Relaxed structures: BeCN2

Biaxial strain was applied to BeCN2 in the (001) plane. Positive strain is tensile. Indices refer to the conventional cell of the ordered crystal (I-4m2). The atoms and the rest of the lattice relaxed, so that the only stress is the imposed one.

BeCN2 (I-4m2), relaxed in optB86b-vdW (VASP):
{"group": "I-4m2", "cell": {"a": 2.967, "c": 8.632}, "sites": [["Be", "2a", 0, 0, 0], ["C", "2c", 0, 0.5, 0.25], ["N", "4f", 0, 0.5, 0.1075]]}

BeCN2 (I-4m2), relaxed in TM (VASP):
{"group": "I-4m2", "cell": {"a": 2.953, "c": 8.607}, "sites": [["Be", "2a", 0, 0, 0], ["C", "2c", 0, 0.5, 0.25], ["N", "4f", 0, 0.5, 0.1072]]}

BeCN2 (I-4m2), +1.5% biaxial strain in the (001) plane, relaxed in r2SCAN (VASP):
{"group": "I-4m2", "cell": {"a": 3.016, "c": 8.542}, "sites": [["Be", "2a", 0, 0, 0], ["C", "2c", 0, 0.5, 0.25], ["N", "4f", 0, 0.5, 0.1067]]}

BeCN2 (I-4m2), +1.5% biaxial strain in the (001) plane, relaxed in PBEsol (Quantum ESPRESSO):
{"group": "I-4m2", "cell": {"a": 3.003, "c": 8.544}, "sites": [["Be", "2a", 0, 0, 0], ["C", "2c", 0, 0.5, 0.25], ["N", "4f", 0, 0.5, 0.1062]]}

BeCN2 (I-4m2), +1.5% biaxial strain in the (001) plane, relaxed in optB86b-vdW (VASP):
{"group": "I-4m2", "cell": {"a": 3.011, "c": 8.585}, "sites": [["Be", "2a", 0, 0, 0], ["C", "2c", 0, 0.5, 0.25], ["N", "4f", 0, 0.5, 0.1066]]}

BeCN2 (I-4m2), +1.5% biaxial strain in the (001) plane, relaxed in TM (VASP):
{"group": "I-4m2", "cell": {"a": 2.997, "c": 8.561}, "sites": [["Be", "2a", 0, 0, 0], ["C", "2c", 0, 0.5, 0.25], ["N", "4f", 0, 0.5, 0.1063]]}

BeCN2 (I-4m2), +3% biaxial strain in the (001) plane, relaxed in r2SCAN (VASP):
{"group": "I-4m2", "cell": {"a": 3.06, "c": 8.495}, "sites": [["Be", "2a", 0, 0, 0], ["C", "2c", 0, 0.5, 0.25], ["N", "4f", 0, 0.5, 0.1058]]}

BeCN2 (I-4m2), +3% biaxial strain in the (001) plane, relaxed in PBEsol (Quantum ESPRESSO):
{"group": "I-4m2", "cell": {"a": 3.048, "c": 8.495}, "sites": [["Be", "2a", 0, 0, 0], ["C", "2c", 0, 0.5, 0.25], ["N", "4f", 0, 0.5, 0.1052]]}

BeCN2 (I-4m2), +3% biaxial strain in the (001) plane, relaxed in optB86b-vdW (VASP):
{"group": "I-4m2", "cell": {"a": 3.056, "c": 8.538}, "sites": [["Be", "2a", 0, 0, 0], ["C", "2c", 0, 0.5, 0.25], ["N", "4f", 0, 0.5, 0.1057]]}

BeCN2 (I-4m2), +3% biaxial strain in the (001) plane, relaxed in TM (VASP):
{"group": "I-4m2", "cell": {"a": 3.041, "c": 8.514}, "sites": [["Be", "2a", 0, 0, 0], ["C", "2c", 0, 0.5, 0.25], ["N", "4f", 0, 0.5, 0.1054]]}

BeCN2 (I-4m2), +4.5% biaxial strain in the (001) plane, relaxed in r2SCAN (VASP):
{"group": "I-4m2", "cell": {"a": 3.105, "c": 8.446}, "sites": [["Be", "2a", 0, 0, 0], ["C", "2c", 0, 0.5, 0.25], ["N", "4f", 0, 0.5, 0.1048]]}

BeCN2 (I-4m2), +4.5% biaxial strain in the (001) plane, relaxed in PBEsol (Quantum ESPRESSO):
{"group": "I-4m2", "cell": {"a": 3.092, "c": 8.445}, "sites": [["Be", "2a", 0, 0, 0], ["C", "2c", 0, 0.5, 0.25], ["N", "4f", 0, 0.5, 0.1042]]}

BeCN2 (I-4m2), +4.5% biaxial strain in the (001) plane, relaxed in optB86b-vdW (VASP):
{"group": "I-4m2", "cell": {"a": 3.1, "c": 8.489}, "sites": [["Be", "2a", 0, 0, 0], ["C", "2c", 0, 0.5, 0.25], ["N", "4f", 0, 0.5, 0.1048]]}

BeCN2 (I-4m2), +4.5% biaxial strain in the (001) plane, relaxed in TM (VASP):
{"group": "I-4m2", "cell": {"a": 3.085, "c": 8.465}, "sites": [["Be", "2a", 0, 0, 0], ["C", "2c", 0, 0.5, 0.25], ["N", "4f", 0, 0.5, 0.1045]]}

BeCN2 (I-4m2), +4.5% biaxial strain in the (001) plane, other dimensions held, relaxed in r2SCAN (VASP):
{"group": "I-4m2", "cell": {"a": 3.105, "c": 8.588}, "sites": [["Be", "2a", 0, 0, 0], ["C", "2c", 0, 0.5, 0.25], ["N", "4f", 0, 0.5, 0.1068]]}

BeCN2 (I-4m2), +4.5% biaxial strain in the (001) plane, other dimensions held, relaxed in PBEsol (Quantum ESPRESSO):
{"group": "I-4m2", "cell": {"a": 3.092, "c": 8.591}, "sites": [["Be", "2a", 0, 0, 0], ["C", "2c", 0, 0.5, 0.25], ["N", "4f", 0, 0.5, 0.1063]]}

BeCN2 (I-4m2), +4.5% biaxial strain in the (001) plane, other dimensions held, relaxed in optB86b-vdW (VASP):
{"group": "I-4m2", "cell": {"a": 3.1, "c": 8.632}, "sites": [["Be", "2a", 0, 0, 0], ["C", "2c", 0, 0.5, 0.25], ["N", "4f", 0, 0.5, 0.1068]]}

BeCN2 (I-4m2), +4.5% biaxial strain in the (001) plane, other dimensions held, relaxed in TM (VASP):
{"group": "I-4m2", "cell": {"a": 3.085, "c": 8.607}, "sites": [["Be", "2a", 0, 0, 0], ["C", "2c", 0, 0.5, 0.25], ["N", "4f", 0, 0.5, 0.1065]]}
